Relaxed structures: BiSbS3

Biaxial strain was applied to a sheet of BiSbS3 in its plane. Positive strain is tensile. Only the atoms relaxed in the strained cells.

A sheet of BiSbS3, unstable to distortion according to a learned potential, relaxed in PBEsol (GPAW):
10
Lattice="7.3064 -0.001 0 -1.0002 3.6908 0 0 0 19.4341" pbc="T T F"
S 6.147 1.666 6.395
S 2.504 0.679 6.602
Bi 0.287 0.078 7.847
Sb 3.178 2.842 7.954
S 1.462 2.377 9.677
S 4.845 1.313 9.757
Sb 3.128 0.848 11.48
Bi 6.02 3.612 11.587
S 3.802 3.011 12.832
S 0.159 2.024 13.039

A sheet of BiSbS3, +0.8% biaxial strain in its plane, relaxed in PBEsol (GPAW):
10
Lattice="7.3647 -0.0011 0 -1.0082 3.7204 0 0 0 19.4341" pbc="T T F"
S 6.221 1.686 6.429
S 2.529 0.685 6.62
Bi 0.311 0.084 7.862
Sb 3.205 2.865 7.96
S 4.865 1.318 9.749
S 1.491 2.401 9.685
Sb 3.152 0.854 11.474
Bi 6.045 3.635 11.572
S 3.828 3.034 12.814
S 0.136 2.034 13.005

A sheet of BiSbS3, +1.6% biaxial strain in its plane, relaxed in PBEsol (GPAW):
10
Lattice="7.4232 -0.0011 0 -1.0162 3.7499 0 0 0 19.4341" pbc="T T F"
S 6.296 1.706 6.463
S 2.555 0.692 6.638
Bi 0.337 0.091 7.877
Sb 3.232 2.888 7.966
S 4.887 1.324 9.742
S 1.52 2.424 9.692
Sb 3.175 0.86 11.468
Bi 6.07 3.657 11.557
S 3.852 3.057 12.796
S 0.112 2.043 12.971

A sheet of BiSbS3, +2.4% biaxial strain in its plane, relaxed in PBEsol (GPAW):
10
Lattice="7.4816 -0.0011 0 -1.0242 3.7794 0 0 0 19.4341" pbc="T T F"
S 6.373 1.727 6.497
S 2.584 0.7 6.654
Bi 0.366 0.099 7.891
Sb 3.26 2.912 7.973
S 4.909 1.33 9.736
S 1.548 2.448 9.698
Sb 3.198 0.867 11.461
Bi 6.091 3.679 11.543
S 3.874 3.078 12.78
S 0.085 2.051 12.937
